Relaxed structures: Ag2PbMnCl6

In Ag2PbMnCl6, a fraction x of the Ag atoms was replaced by Li. Every composition used one cell of 10 atoms with 2 of these sites, and the atoms and the lattice relaxed.

Ag2PbMnCl6 (R-3), spin-polarized, relaxed in PBEsol (our DFT code):
{"group": "R-3", "cell": {"a": 6.669, "c": 19.474}, "sites": [["Ag", "6c", 0, 0, 0.3135], ["Cl", "18f", 0.0167, 0.6498, 0.7397], ["Mn", "3a", 0, 0, 0], ["Pb", "3b", 0, 0, 0.5]]}

Ag2PbMnCl6 (R-3), spin-polarized, relaxed in r2SCAN+rVV10 (our DFT code):
{"group": "R-3", "cell": {"a": 6.721, "c": 19.399}, "sites": [["Ag", "6c", 0, 0, 0.1846], ["Cl", "18f", 0.013, 0.3133, 0.5752], ["Mn", "3b", 0, 0, 0.5], ["Pb", "3a", 0, 0, 0]]}

Ag2PbMnCl6 (R-3), spin-polarized, relaxed in HISS (our DFT code):
{"group": "R-3", "cell": {"a": 6.818, "c": 19.727}, "sites": [["Ag", "6c", 0, 0, 0.1959], ["Cl", "18f", 0.0117, 0.3715, 0.2398], ["Mn", "3b", 0, 0, 0.5], ["Pb", "3a", 0, 0, 0]]}

LiAgPbMnCl6 (R3), spin-polarized, relaxed in PBEsol (our DFT code):
{"group": "R3", "cell": {"a": 6.499, "c": 19.815}, "sites": [["Ag", "3a", 0, 0, 0.3808], ["Cl", "9b", 0.0043, 0.367, 0.4347], ["Cl", "9b", 0.0077, 0.6861, 0.625], ["Li", "3a", 0, 0, 0.0203], ["Mn", "3a", 0, 0, 0.6956], ["Pb", "3a", 0, 0, 0.2023]]}

LiAgPbMnCl6 (R3), spin-polarized, relaxed in r2SCAN (our DFT code):
{"group": "R3", "cell": {"a": 6.597, "c": 19.946}, "sites": [["Ag", "3a", 0, 0, 0.3828], ["Cl", "9b", 0.0039, 0.3684, 0.4354], ["Cl", "9b", 0.0084, 0.6855, 0.6245], ["Li", "3a", 0, 0, 0.0178], ["Mn", "3a", 0, 0, 0.6955], ["Pb", "3a", 0, 0, 0.2021]]}

LiAgPbMnCl6 (R3), spin-polarized, relaxed in BEEF-vdW (VASP):
{"group": "R3", "cell": {"a": 6.806, "c": 19.572}, "sites": [["Ag", "3a", 0, 0, 0.5644], ["Cl", "9b", 0.0358, 0.693, 0.0515], ["Cl", "9b", 0.0443, 0.3361, 0.9017], ["Li", "3a", 0, 0, 0.9924], ["Mn", "3a", 0, 0, 0.3126], ["Pb", "3a", 0, 0, 0.7929]]}

LiAgPbMnCl6 (R3), spin-polarized, relaxed in r2SCAN+rVV10 (our DFT code):
{"group": "R3", "cell": {"a": 6.539, "c": 19.753}, "sites": [["Ag", "3a", 0, 0, 0.6209], ["Cl", "9b", 0.0231, 0.6821, 0.0429], ["Cl", "9b", 0.0322, 0.3386, 0.8967], ["Li", "3a", 0, 0, 0.9808], ["Mn", "3a", 0, 0, 0.3041], ["Pb", "3a", 0, 0, 0.7976]]}

LiAgPbMnCl6 (R3), spin-polarized, relaxed in HISS (our DFT code):
{"group": "R3", "cell": {"a": 6.632, "c": 19.989}, "sites": [["Ag", "3a", 0, 0, 0.3918], ["Cl", "9b", 0.0004, 0.3726, 0.4337], ["Cl", "9b", 0.0034, 0.6798, 0.6242], ["Li", "3a", 0, 0, 0.0163], ["Mn", "3a", 0, 0, 0.6935], ["Pb", "3a", 0, 0, 0.2027]]}

Li2PbMnCl6 (R-3), spin-polarized, relaxed in PBEsol (our DFT code):
{"group": "R-3", "cell": {"a": 6.343, "c": 20.07}, "sites": [["Cl", "18f", 0.005, 0.3438, 0.2361], ["Li", "6c", 0, 0, 0.1768], ["Mn", "3b", 0, 0, 0.5], ["Pb", "3a", 0, 0, 0]]}

Li2PbMnCl6 (R-3), spin-polarized, relaxed in r2SCAN (our DFT code):
{"group": "R-3", "cell": {"a": 6.426, "c": 20.191}, "sites": [["Cl", "18f", 0.0038, 0.3285, 0.5699], ["Li", "6c", 0, 0, 0.1793], ["Mn", "3b", 0, 0, 0.5], ["Pb", "3a", 0, 0, 0]]}

Li2PbMnCl6 (R-3), spin-polarized, relaxed in BEEF-vdW (VASP):
{"group": "R-3", "cell": {"a": 6.532, "c": 20.266}, "sites": [["Cl", "18f", 0, 0.6735, 0.4297], ["Li", "6c", 0, 0, 0.1839], ["Mn", "3b", 0, 0, 0.5], ["Pb", "3a", 0, 0, 0]]}

Li2PbMnCl6 (R-3), spin-polarized, relaxed in r2SCAN+rVV10 (our DFT code):
{"group": "R-3", "cell": {"a": 6.373, "c": 20.058}, "sites": [["Cl", "18f", 0.0003, 0.6732, 0.0704], ["Li", "6c", 0, 0, 0.322], ["Mn", "3a", 0, 0, 0], ["Pb", "3b", 0, 0, 0.5]]}

Li2PbMnCl6 (R-3), spin-polarized, relaxed in HISS (our DFT code):
{"group": "R-3", "cell": {"a": 6.433, "c": 20.22}, "sites": [["Cl", "18f", 0.001, 0.3406, 0.2361], ["Li", "6c", 0, 0, 0.1801], ["Mn", "3b", 0, 0, 0.5], ["Pb", "3a", 0, 0, 0]]}
